Relaxed structures: TiNiSn

In TiNiSn, every Sn atom was replaced by Si or Ge. Each began in the structure of TiNiSn, and the atoms and the lattice relaxed within its symmetry.

TiNiSn (F-43m), relaxed in rSCAN (GPAW):
{"group": "F-43m", "cell": {"a": 5.897}, "sites": [["Ni", "4c", 0.25, 0.25, 0.25], ["Sn", "4b", 0, 0, 0.5], ["Ti", "4a", 0, 0, 0]]}

TiNiSi (F-43m), relaxed in rSCAN (GPAW):
{"group": "F-43m", "cell": {"a": 5.538}, "sites": [["Ni", "4c", 0.25, 0.25, 0.25], ["Si", "4b", 0, 0, 0.5], ["Ti", "4a", 0, 0, 0]]}

TiNiGe (F-43m), held on the lattice of TiNiSn, spin-polarized, relaxed in LDA (GPAW):
{"group": "F-43m", "cell": {"a": 5.804}, "sites": [["Ge", "4b", 0, 0, 0.5], ["Ni", "4c", 0.25, 0.25, 0.25], ["Ti", "4a", 0, 0, 0]]}

TiNiGe (F-43m), held on the lattice of TiNiSn, spin-polarized, relaxed in rSCAN (GPAW):
{"group": "F-43m", "cell": {"a": 5.897}, "sites": [["Ge", "4b", 0, 0, 0.5], ["Ni", "4c", 0.25, 0.25, 0.25], ["Ti", "4a", 0, 0, 0]]}
